Relaxed structures: CoTe5

In CoTe5, every Co atom was replaced by Ni or Cu. Each began in the structure of CoTe5, and the atoms and the lattice relaxed within its symmetry.

CoTe5 (Cmmm), relaxed in r2SCAN (VASP):
{"group": "Cmmm", "cell": {"a": 3.932, "b": 15.462, "c": 5.89}, "sites": [["Co", "2a", 0, 0, 0], ["Te", "2d", 0, 0, 0.5], ["Te", "4i", 0, 0.3927, 0], ["Te", "4j", 0, 0.3522, 0.5]]}

CoTe5 (Cmmm), relaxed in LDA (SIESTA):
{"group": "Cmmm", "cell": {"a": 3.809, "b": 14.629, "c": 5.794}, "sites": [["Co", "2a", 0, 0, 0], ["Te", "2d", 0, 0, 0.5], ["Te", "4i", 0, 0.3888, 0], ["Te", "4j", 0, 0.3333, 0.5]]}

NiTe5 (Cmmm), unstable to distortion according to a learned potential, relaxed in PBEsol (VASP):
{"group": "Cmmm", "cell": {"a": 3.909, "b": 14.525, "c": 5.943}, "sites": [["Ni", "2a", 0, 0, 0], ["Te", "2d", 0, 0, 0.5], ["Te", "4i", 0, 0.3863, 0], ["Te", "4j", 0, 0.3436, 0.5]]}

NiTe5 (Cmmm), unstable to distortion according to a learned potential, relaxed in LDA (SIESTA):
{"group": "Cmmm", "cell": {"a": 3.832, "b": 14.463, "c": 5.882}, "sites": [["Ni", "2a", 0, 0, 0], ["Te", "2d", 0, 0, 0.5], ["Te", "4i", 0, 0.385, 0], ["Te", "4j", 0, 0.3361, 0.5]]}

CuTe5 (Cmmm), relaxed in PBEsol (VASP):
{"group": "Cmmm", "cell": {"a": 4.009, "b": 14.103, "c": 6.027}, "sites": [["Cu", "2a", 0, 0, 0], ["Te", "2d", 0, 0, 0.5], ["Te", "4i", 0, 0.3743, 0], ["Te", "4j", 0, 0.344, 0.5]]}

CuTe5 (Cmmm), relaxed in LDA (SIESTA):
{"group": "Cmmm", "cell": {"a": 3.972, "b": 13.963, "c": 5.997}, "sites": [["Cu", "2a", 0, 0, 0], ["Te", "2d", 0, 0, 0.5], ["Te", "4i", 0, 0.3721, 0], ["Te", "4j", 0, 0.3403, 0.5]]}
